Cs2ThSnS4 (P2/m)

Cs2ThSnS4 was derived from Rb2ThSnS4 (P2/m) by replacing Rb by Cs.

Method
HSE06: hybrid DFT (our DFT code), gave the structure
r2SCAN: meta-GGA DFT (our DFT code), relaxed for itself
r2SCAN+SOC: meta-GGA DFT (our DFT code), relaxed for itself
HISS+SOC: hybrid DFT (our DFT code), relaxed for itself

Computing times, on virtual CPUs of a shared AMD EPYC server
Method | k-points | One run
HSE06 (our DFT code) | 4×6×3 | 68 s on 2 CPUs
r2SCAN (our DFT code) | 4×6×3 | 55 s on 1 CPU
r2SCAN+SOC (our DFT code) | 4×6×3 | 66 s on 2 CPUs
MGGAC (VASP) | 4×6×3 | not given
HISS+SOC (our DFT code) | 3×5×3 | 2.9 min on 4 CPUs
One run is the wall time to compute the 8-atom cell from scratch, at fixed geometry with those k-points, plus any analysis of its bands, orbitals and charges, which differs between methods. Semilocal runs correct the energies, forces and stresses of HISS+SOC (our DFT code) for a coarse k-mesh, and a single run's time leaves them out.

The formation energy's elemental references include the S8 molecule. HISS is a doubly range-separated hybrid on PBE, with exact exchange only at middle range.

Structure
The crystal is monoclinic (P2/m). Its primitive cell in extended XYZ format, in Å:
8
Lattice="7.4368 0 -0.0041 0 4.2629 0 -2.412 0 7.9821" pbc="T T T"
S -0.05 0 5.465
S 5.075 0 2.513
S 1.118 2.131 2.511
S 3.907 2.131 5.467
Cs 0 0 0
Cs 3.718 2.131 -0.002
Sn 2.512 0 3.989
Th -1.206 2.131 3.991

Cs has 6 S at 3.45 to 3.62 Å; Th has 6 S at 2.76 to 2.84 Å; Sn has 6 S at 2.95 to 2.96 Å.

Stability
At 0 K, HSE06 finds a vibration that is very soft or unstable, though PBEsol in our DFT code finds no imaginary vibration at the zone centre.

Properties
Property | HSE06 | r2SCAN | r2SCAN+SOC | HISS+SOC
Band gap (eV) | 1.90 | 1.54 | 1.53 | 1.99
Formation energy (eV/atom) | −1.465 | −1.576 | −1.571 | n/a
Volume per atom (Å³) | 31.63 | 31.76 | 31.74 | 31.34
Harmonic-mean electron mass (m_e) | n/a | 0.679 | 0.674 | 0.590
Highest TO phonon at Γ (cm⁻¹) | 289 | 287 | n/a | n/a

In HSE06 the gap is indirect.